Relaxed structures: LiVO3

A uniaxial stress strained LiVO3 along [001]. Positive strain is tensile. Indices refer to the conventional cell of the ordered crystal (C2/c). The atoms and the rest of the lattice relaxed, so that the only stress is the imposed one.

LiVO3 (C2/c), unstable to distortion according to a learned potential, relaxed in PBEsol (Quantum ESPRESSO):
{"group": "C2/c", "cell": {"a": 10.231, "b": 8.303, "c": 5.826, "beta": 111.47}, "sites": [["Li", "4e", 0, 0.0793, 0.75], ["Li", "4e", 0, 0.2799, 0.25], ["O", "8f", 0.1104, 0.1122, 0.1617], ["O", "8f", 0.1484, 0.4695, 0.422], ["O", "8f", 0.1487, 0.226, 0.7235], ["V", "8f", 0.2161, 0.405, 0.7367]]}

LiVO3 (C2/c), -3% uniaxial strain along [001], relaxed in PBEsol (Quantum ESPRESSO):
{"group": "C2/c", "cell": {"a": 10.283, "b": 8.424, "c": 5.651, "beta": 111.32}, "sites": [["Li", "4e", 0, 0.0798, 0.75], ["Li", "4e", 0, 0.2766, 0.25], ["O", "8f", 0.1106, 0.111, 0.162], ["O", "8f", 0.1469, 0.468, 0.4167], ["O", "8f", 0.1494, 0.226, 0.7238], ["V", "8f", 0.2167, 0.4026, 0.7374]]}

LiVO3 (C2/c), -1.5% uniaxial strain along [001], relaxed in PBEsol (Quantum ESPRESSO):
{"group": "C2/c", "cell": {"a": 10.261, "b": 8.372, "c": 5.738, "beta": 111.45}, "sites": [["Li", "4e", 0, 0.0798, 0.75], ["Li", "4e", 0, 0.2778, 0.25], ["O", "8f", 0.1106, 0.1115, 0.1616], ["O", "8f", 0.1476, 0.4689, 0.4189], ["O", "8f", 0.1488, 0.2262, 0.7228], ["V", "8f", 0.2163, 0.4038, 0.7367]]}

LiVO3 (C2/c), +1.5% uniaxial strain along [001], relaxed in PBEsol (Quantum ESPRESSO):
{"group": "C2/c", "cell": {"a": 10.205, "b": 8.238, "c": 5.913, "beta": 111.56}, "sites": [["Li", "4e", 0, 0.0789, 0.75], ["Li", "4e", 0, 0.2817, 0.25], ["O", "8f", 0.1102, 0.1129, 0.1618], ["O", "8f", 0.1486, 0.2258, 0.7236], ["O", "8f", 0.1493, 0.4702, 0.4247], ["V", "8f", 0.216, 0.4062, 0.7368]]}

LiVO3 (C2/c), +3% uniaxial strain along [001], relaxed in PBEsol (Quantum ESPRESSO):
{"group": "C2/c", "cell": {"a": 10.184, "b": 8.18, "c": 6.0, "beta": 111.71}, "sites": [["Li", "4e", 0, 0.0787, 0.75], ["Li", "4e", 0, 0.2832, 0.25], ["O", "8f", 0.1099, 0.1134, 0.162], ["O", "8f", 0.1483, 0.226, 0.7236], ["O", "8f", 0.1503, 0.4705, 0.4269], ["V", "8f", 0.2159, 0.4076, 0.7365]]}

LiVO3 (C2/c), +3% uniaxial strain along [001], other dimensions held, relaxed in PBEsol (Quantum ESPRESSO):
{"group": "C2/c", "cell": {"a": 10.272, "b": 8.303, "c": 6.0, "beta": 112.07}, "sites": [["Li", "4e", 0, 0.0817, 0.75], ["Li", "4e", 0, 0.2777, 0.25], ["O", "8f", 0.1119, 0.1114, 0.1639], ["O", "8f", 0.1464, 0.2297, 0.7187], ["O", "8f", 0.1508, 0.4706, 0.4226], ["V", "8f", 0.2147, 0.4082, 0.7326]]}
